Crystal record: Sr3Ag9Zn2 (Immm)

The starting structure is a calculated one from the Alexandria database (agm005603360).

How was it computed?
Structure relaxed by r2SCAN in our DFT code. Relaxed separately: PBEsol (our DFT code) and the machine-learned potential PET-OMAD-S.

Computing times, on virtual CPUs of a shared AMD EPYC server
Method | k-points | One run
r2SCAN (our DFT code) | 7×7×7 | 3.8 min on 2 CPUs
PBEsol (our DFT code) | 7×7×7 | 1.7 min on 2 CPUs
v2-sregTM (VASP) | 7×7×7 | not given
r2SCAN+SOC (our DFT code) | 7×7×7 | 1.8 min on 8 CPUs
HSE06 (our DFT code) | 7×7×7 | 96 s on 16 CPUs
HISS (our DFT code) | 7×7×7 | 1.7 min on 16 CPUs
PET-OMAD-S | n/a | under 1 s on 1 CPU
One run is the wall time to compute the 14-atom cell from scratch, at fixed geometry with those k-points, plus any analysis of its bands, orbitals and charges, which differs between methods.

The density of states is a broadened average over interpolated bands, and can be 20% or more from the value at the Fermi level itself. The k-mesh alone can make changes of about 3% in the density of states, so its trend here is hardly resolved.

Where are the atoms?
data_Sr3Ag9Zn2
_symmetry_space_group_name_H-M 'Immm'
_symmetry_Int_Tables_number 71
_cell_length_a 4.663
_cell_length_b 10.056
_cell_length_c 13.322
_cell_angle_alpha 90
_cell_angle_beta 90
_cell_angle_gamma 90
loop_
_atom_site_label
_atom_site_fract_x
_atom_site_fract_y
_atom_site_fract_z
Zn1 0 0.2287 0.5
Sr1 0 0 0
Sr2 0 0 0.3112
Ag1 0 0.5 0
Ag2 0 0.2775 0.1173
Ag3 0 0.3561 0.3245

What is known of its stability?
At 0 K, PBEsol finds a vibration that is very soft or unstable.

What does the calculation predict?
Property | Method and value
Formation energy (eV/atom) | r2SCAN gives −0.190, PBEsol gives −0.182, PET-OMAD-S gives −0.173
Bulk modulus (GPa) | PBEsol gives 63, PET-OMAD-S gives 60
Density of states within 0.4 eV of E_F (states/eV per atom) | r2SCAN gives 0.37, PBEsol gives 0.38
Shear modulus (GPa) | PBEsol gives 20, PET-OMAD-S gives 19